Relaxed structures: InGa3Se2S2

A uniaxial stress strained InGa3Se2S2 along [11-20]. Positive strain is tensile. The atoms and the rest of the lattice relaxed, so that the only stress is the imposed one.

InGa3Se2S2 (P3m1), -1% uniaxial strain along [11-20], relaxed in PBE+D3(BJ) (GPAW):
{"group": "Cm", "cell": {"a": 6.506, "b": 3.709, "c": 15.979, "beta": 90.0}, "sites": [["Ga", "2a", 0.1673, 0.5, 0.8393], ["Ga", "2a", 0.3329, 0, 0.328], ["Ga", "2a", 0.3335, 0, 0.1744], ["In", "2a", 0.1662, 0.5, 0.6758], ["S", "2a", 0.1651, 0.5, 0.3931], ["S", "2a", 0.335, 0, 0.9049], ["Se", "2a", 0.1653, 0.5, 0.0991], ["Se", "2a", 0.3348, 0, 0.5854]]}

InGa3Se2S2 (P3m1), +1% uniaxial strain along [11-20], relaxed in PBE+D3(BJ) (GPAW):
{"group": "Cm", "cell": {"a": 6.473, "b": 3.784, "c": 15.911, "beta": 90.0}, "sites": [["Ga", "2a", 0.1662, 0.5, 0.3284], ["Ga", "2a", 0.1668, 0.5, 0.1741], ["Ga", "2a", 0.334, 0, 0.8397], ["In", "2a", 0.3328, 0, 0.6754], ["S", "2a", 0.1683, 0.5, 0.9047], ["S", "2a", 0.3318, 0, 0.3928], ["Se", "2a", 0.1681, 0.5, 0.5857], ["Se", "2a", 0.332, 0, 0.0993]]}

InGa3Se2S2 (P3m1), +2% uniaxial strain along [11-20], relaxed in PBE+D3(BJ) (GPAW):
{"group": "Cm", "cell": {"a": 6.456, "b": 3.822, "c": 15.874, "beta": 90.01}, "sites": [["Ga", "2a", 0.1656, 0.5, 0.3286], ["Ga", "2a", 0.1669, 0.5, 0.1739], ["Ga", "2a", 0.3346, 0, 0.8399], ["In", "2a", 0.3323, 0, 0.6752], ["S", "2a", 0.17, 0.5, 0.9046], ["S", "2a", 0.3302, 0, 0.3927], ["Se", "2a", 0.1697, 0.5, 0.5857], ["Se", "2a", 0.3306, 0, 0.0994]]}

InGa3Se2S2 (P3m1), +2% uniaxial strain along [11-20], other dimensions held, relaxed in PBE+D3(BJ) (GPAW):
{"group": "Cm", "cell": {"a": 6.49, "b": 3.822, "c": 15.945, "beta": 90.0}, "sites": [["Ga", "2a", 0.1659, 0.5, 0.3283], ["Ga", "2a", 0.1669, 0.5, 0.1741], ["Ga", "2a", 0.3344, 0, 0.8396], ["In", "2a", 0.3324, 0, 0.6754], ["S", "2a", 0.1692, 0.5, 0.9038], ["S", "2a", 0.331, 0, 0.3919], ["Se", "2a", 0.1689, 0.5, 0.5866], ["Se", "2a", 0.3313, 0, 0.1002]]}
